Relaxed structures: Hf3Zr3NiSb2

In Hf3Zr3NiSb2, every Ni atom was replaced by Fe, Co, Pd or Pt. Each began in the structure of Hf3Zr3NiSb2, and the atoms and the lattice relaxed within its symmetry.

Hf3Zr3NiSb2 (P-62m), relaxed in PBEsol:
{"group": "P-62m", "cell": {"a": 7.654, "c": 3.612}, "sites": [["Hf", "3f", 0, 0.2389, 0], ["Ni", "1b", 0, 0, 0.5], ["Sb", "2c", "1/3", "2/3", 0], ["Zr", "3g", 0, 0.5986, 0.5]]}

Hf3Zr3NiSb2 (P-62m), relaxed in r2SCAN+rVV10:
{"group": "P-62m", "cell": {"a": 7.686, "c": 3.647}, "sites": [["Hf", "3f", 0, 0.2376, 0], ["Ni", "1b", 0, 0, 0.5], ["Sb", "2c", "1/3", "2/3", 0], ["Zr", "3g", 0, 0.5984, 0.5]]}

Hf3Zr3FeSb2 (P-62m), relaxed in PBEsol:
{"group": "P-62m", "cell": {"a": 7.694, "c": 3.562}, "sites": [["Fe", "1b", 0, 0, 0.5], ["Hf", "3f", 0, 0.2377, 0], ["Sb", "2c", "1/3", "2/3", 0], ["Zr", "3g", 0, 0.6014, 0.5]]}

Hf3Zr3FeSb2 (P-62m), relaxed in r2SCAN+rVV10:
{"group": "P-62m", "cell": {"a": 7.731, "c": 3.595}, "sites": [["Fe", "1b", 0, 0, 0.5], ["Hf", "3f", 0, 0.2367, 0], ["Sb", "2c", "1/3", "2/3", 0], ["Zr", "3g", 0, 0.6014, 0.5]]}

Hf3Zr3CoSb2 (P-62m), relaxed in PBEsol:
{"group": "P-62m", "cell": {"a": 7.691, "c": 3.559}, "sites": [["Co", "1b", 0, 0, 0.5], ["Hf", "3f", 0, 0.2382, 0], ["Sb", "2c", "1/3", "2/3", 0], ["Zr", "3g", 0, 0.599, 0.5]]}

Hf3Zr3CoSb2 (P-62m), relaxed in r2SCAN+rVV10:
{"group": "P-62m", "cell": {"a": 7.725, "c": 3.591}, "sites": [["Co", "1b", 0, 0, 0.5], ["Hf", "3f", 0, 0.2371, 0], ["Sb", "2c", "1/3", "2/3", 0], ["Zr", "3g", 0, 0.599, 0.5]]}

Hf3Zr3PdSb2 (P-62m), relaxed in r2SCAN+rVV10:
{"group": "P-62m", "cell": {"a": 7.768, "c": 3.674}, "sites": [["Hf", "3f", 0, 0.2488, 0], ["Pd", "1b", 0, 0, 0.5], ["Sb", "2c", "1/3", "2/3", 0], ["Zr", "3g", 0, 0.5944, 0.5]]}

Hf3Zr3PtSb2 (P-62m), relaxed in r2SCAN+rVV10:
{"group": "P-62m", "cell": {"a": 7.769, "c": 3.681}, "sites": [["Hf", "3f", 0, 0.2493, 0], ["Pt", "1b", 0, 0, 0.5], ["Sb", "2c", "1/3", "2/3", 0], ["Zr", "3g", 0, 0.5947, 0.5]]}
